Relaxed structures: Ga6P2AsSb3

Shear strain was applied to Ga6P2AsSb3 between [0001] and [11-20]. The strain is the decrease of the right angle between them, in hundredths of a radian. Indices refer to the conventional cell of the ordered crystal (P3m1). Only the atoms relaxed in the strained cells.

Ga6P2AsSb3 (P3m1), +1.5% shear strain between [0001] and [11-20], relaxed in PBEsol (VASP):
12
Lattice="0.0154 2.0576 -3.5639 0.0154 2.0576 3.5639 20.1712 0.1513 0" pbc="T T T"
Ga 7.116 2.117 -1.188
As 9.553 2.139 -1.188
Ga 16.392 2.167 -1.188
Sb 19.046 2.199 -1.188
Sb 2.477 0.024 0
Ga 10.315 0.082 0
P 12.672 0.096 0
Ga 20.051 4.253 0
Ga 3.494 2.079 1.188
Sb 6.113 2.119 1.188
Ga 13.356 2.155 1.188
P 15.725 2.166 1.188

Ga6P2AsSb3 (P3m1), +3% shear strain between [0001] and [11-20], relaxed in PBEsol (VASP):
12
Lattice="0.0309 2.0576 -3.5639 0.0309 2.0576 3.5639 20.1712 0.3026 0" pbc="T T T"
Ga 7.132 2.179 -1.188
As 9.569 2.223 -1.188
Ga 16.407 2.274 -1.188
Sb 19.061 2.339 -1.188
Sb 2.476 0.049 0
Ga 10.315 0.165 0
P 12.672 0.192 0
Ga 20.082 4.391 0
Ga 3.509 2.101 1.188
Sb 6.128 2.183 1.188
Ga 13.372 2.252 1.188
P 15.74 2.273 1.188

Ga6P2AsSb3 (P3m1), +4.5% shear strain between [0001] and [11-20], relaxed in PBEsol (VASP):
12
Lattice="0.0463 2.0576 -3.5639 0.0463 2.0576 3.5639 20.1712 0.4539 0" pbc="T T T"
Ga 7.147 2.242 -1.186
As 9.584 2.308 -1.187
Ga 16.423 2.379 -1.189
Sb 19.076 2.481 -1.19
Sb 2.476 0.072 0
Ga 10.316 0.25 0.001
P 12.672 0.286 -0.001
Ga 20.113 4.531 -0.001
Ga 3.525 2.121 1.189
Sb 6.143 2.248 1.19
Ga 13.388 2.346 1.187
P 15.756 2.377 1.186
